Relaxed structures: TaNb4N5

In TaNb4N5 at 6 GPa, every N atom was replaced by C, P or As. Each began in the structure of TaNb4N5, and the atoms and the lattice relaxed at 6 GPa within its symmetry.

TaNb4N5 (R-3m), at 6 GPa, relaxed in rev-vdW-DF2 (CP2K):
{"group": "R-3m", "cell": {"a": 3.096, "c": 37.966}, "sites": [["N", "3a", 0, 0, 0], ["N", "6c", 0, 0, 0.1983], ["N", "6c", 0, 0, 0.4], ["Nb", "6c", 0, 0, 0.1004], ["Nb", "6c", 0, 0, 0.3004], ["Ta", "3b", 0, 0, 0.5]]}

TaNb4C5 (R-3m), at 6 GPa, relaxed in r2SCAN (VASP):
{"group": "R-3m", "cell": {"a": 3.147, "c": 38.574}, "sites": [["C", "3a", 0, 0, 0], ["C", "6c", 0, 0, 0.1995], ["C", "6c", 0, 0, 0.4], ["Nb", "6c", 0, 0, 0.0999], ["Nb", "6c", 0, 0, 0.2999], ["Ta", "3b", 0, 0, 0.5]]}

TaNb4C5 (R-3m), at 6 GPa, relaxed in PBEsol (VASP):
{"group": "R-3m", "cell": {"a": 3.126, "c": 38.302}, "sites": [["C", "3a", 0, 0, 0], ["C", "6c", 0, 0, 0.1997], ["C", "6c", 0, 0, 0.4], ["Nb", "6c", 0, 0, 0.0999], ["Nb", "6c", 0, 0, 0.2999], ["Ta", "3b", 0, 0, 0.5]]}

TaNb4C5 (R-3m), at 6 GPa, relaxed in rev-vdW-DF2 (CP2K):
{"group": "R-3m", "cell": {"a": 3.139, "c": 38.477}, "sites": [["C", "3a", 0, 0, 0], ["C", "6c", 0, 0, 0.1993], ["C", "6c", 0, 0, 0.4001], ["Nb", "6c", 0, 0, 0.1], ["Nb", "6c", 0, 0, 0.2999], ["Ta", "3b", 0, 0, 0.5]]}

TaNb4P5 (R-3m), at 6 GPa, relaxed in r2SCAN (VASP):
{"group": "R-3m", "cell": {"a": 3.549, "c": 43.184}, "sites": [["Nb", "6c", 0, 0, 0.0994], ["Nb", "6c", 0, 0, 0.2995], ["P", "3a", 0, 0, 0], ["P", "6c", 0, 0, 0.1997], ["P", "6c", 0, 0, 0.4001], ["Ta", "3b", 0, 0, 0.5]]}

TaNb4P5 (R-3m), at 6 GPa, relaxed in PBEsol (VASP):
{"group": "R-3m", "cell": {"a": 3.527, "c": 42.734}, "sites": [["Nb", "6c", 0, 0, 0.0996], ["Nb", "6c", 0, 0, 0.2998], ["P", "3a", 0, 0, 0], ["P", "6c", 0, 0, 0.1999], ["P", "6c", 0, 0, 0.4], ["Ta", "3b", 0, 0, 0.5]]}

TaNb4P5 (R-3m), at 6 GPa, relaxed in rev-vdW-DF2 (CP2K):
{"group": "R-3m", "cell": {"a": 3.552, "c": 43.216}, "sites": [["Nb", "6c", 0, 0, 0.0997], ["Nb", "6c", 0, 0, 0.2997], ["P", "3a", 0, 0, 0], ["P", "6c", 0, 0, 0.1997], ["P", "6c", 0, 0, 0.4001], ["Ta", "3b", 0, 0, 0.5]]}

TaNb4As5 (R-3m), at 6 GPa, relaxed in r2SCAN (VASP):
{"group": "R-3m", "cell": {"a": 3.692, "c": 44.529}, "sites": [["As", "3a", 0, 0, 0], ["As", "6c", 0, 0, 0.1998], ["As", "6c", 0, 0, 0.4001], ["Nb", "6c", 0, 0, 0.0993], ["Nb", "6c", 0, 0, 0.2994], ["Ta", "3b", 0, 0, 0.5]]}

TaNb4As5 (R-3m), at 6 GPa, relaxed in PBEsol (VASP):
{"group": "R-3m", "cell": {"a": 3.674, "c": 43.928}, "sites": [["As", "3a", 0, 0, 0], ["As", "6c", 0, 0, 0.1999], ["As", "6c", 0, 0, 0.4], ["Nb", "6c", 0, 0, 0.0994], ["Nb", "6c", 0, 0, 0.2996], ["Ta", "3b", 0, 0, 0.5]]}

TaNb4As5 (R-3m), at 6 GPa, relaxed in rev-vdW-DF2 (CP2K):
{"group": "R-3m", "cell": {"a": 3.702, "c": 44.722}, "sites": [["As", "3a", 0, 0, 0], ["As", "6c", 0, 0, 0.1997], ["As", "6c", 0, 0, 0.4001], ["Nb", "6c", 0, 0, 0.0996], ["Nb", "6c", 0, 0, 0.2997], ["Ta", "3b", 0, 0, 0.5]]}
